Crystal record: Sr4V2Fe7O17 (C2)

The starting structure is that of Ca4Fe9O17 (C2), with the Fe on one of its sites replaced by V, and Ca replaced by Sr.

Method
VASP relaxed the atoms and the lattice in PBE+U, with PBE PAW potentials (O, V_pv, Fe_pv, Sr_sv), a 520 eV cutoff, Gaussian smearing of 0.05 eV, U = 3.25 eV on V d, U = 5.3 eV on Fe d and 4×4×2 k-points along the computed cell's own vectors. r2SCAN was run once at that geometry, with no U, from the same starting spins. The spins are collinear and spin–orbit coupling is left out, so no moment has an orbital part. An atom's moment is the part within a sphere round it, so the atoms' moments needn't add up to the cell's. In a test, such moments on V to Ni lay typically 0.2 to 0.4 μB from measured ordered moments. In a test, a search of spin orders like the one below ended with antiparallel spins for three in four known antiferromagnets, and with parallel ones for seven in eight ferromagnets.

Computing times, on virtual CPUs of a shared server
Method | k-points | Work | Runs | Total CPU time
PBE+U (VASP) | 4×4×2 | 1 cell of 30 atoms, relaxed | 15 | 64 h
r2SCAN (VASP) | 4×4×2 | 1 cell of 30 atoms, fixed geometry | 1 | 4.5 h
A total includes any relaxation, mostly from another method's geometry, and further runs for band edges, spin states, other properties or references, whose cells and meshes can differ.

The PBE+U formation energy is against the pure elements, each relaxed by the same method but with no U on V or Fe. It includes the fitted corrections of Wang et al. (2021) that the Materials Project uses: −0.687 eV for each O, −1.700 eV for each V and −2.256 eV for each Fe. In a test on known compounds, such values lay typically 0.05 eV per atom from measured enthalpies, and over 0.18 in one case of ten. It doesn't show whether the crystal is stable against other compounds.

Structure
The crystal is monoclinic, C2 (No. 5), with a = 10.825 Å, b = 6.184 Å, c = 11.820 Å, β = 98.7°. These and the sites are of the conventional cell, and the computed one has 30 atoms.

Element | Site | Position | Spin moment in PBE+U (μB) | Spin moment in r2SCAN (μB)
O | 4c | 0.1637, 0.0079, 0.0234 | 0.01 | 0.05
O | 4c | 0.0018, 0.1454, 0.1727 | −0.21 | −0.26
O | 4c | 0.2202, 0.6344, 0.1716 | −0.10 | −0.08
O | 4c | 0.3641, 0.2175, 0.1705 | −0.10 | −0.08
O | 2a | 0, 0.4885, 0 | 0.01 | 0.03
O | 4c | 0.1530, 0.2482, 0.4115 | 0.07 | 0.08
O | 4c | 0.3514, 0.2553, 0.5881 | 0.08 | 0.10
O | 4c | 0.0965, 0.0005, 0.5994 | 0.07 | 0.04
O | 4c | 0.0977, 0.4967, 0.5887 | 0.20 | 0.23
V | 4c | 0.2516, 0.0009, 0.5066 | 1.89 | 1.82
Fe | 4c | 0.1724, 0.6691, 0.0003 | 3.97 | 3.87
Fe | 2a | 0, 0.1609, 0 | −4.24 | −4.02
Fe | 4c | 0.3714, 0.4993, 0.2279 | −4.17 | −3.93
Fe | 2b | 0, 0.7487, 1/2 | 4.29 | 4.05
Fe | 2b | 0, 0.2506, 1/2 | 4.29 | 4.05
Sr | 4c | 0.0397, 0.5015, 0.2438 | −0.01 | −0.01
Sr | 4c | 0.2065, 0.0005, 0.2411 | 0.00 | 0.00

Results
Net spin moment of the 30-atom cell: PBE+U gives 8.00 μB, r2SCAN gives 8.00 μB
Formation energy: PBE+U gives −2.229 eV/atom
Volume: PBE+U gives 13.03 Å³ per atom

In PBE+U the state given has antiparallel spins that don't cancel, and a gap at the computed k-points. Its spins started with sizes of 3 μB on V and 5 μB on Fe. The crystal was first relaxed from a start with parallel spins, and two other patterns of signs were then tried at that geometry. The lower lay 64 meV per atom of Fe or V below the first state, so it was relaxed in its turn and is the one given. The first had parallel spins, with a net moment of 38.00 μB for this cell. An order that wasn't tried may lie lower. The relaxation kept the symmetry of the atoms and their starting spins. Any distortions of under 0.02 Å were then averaged out.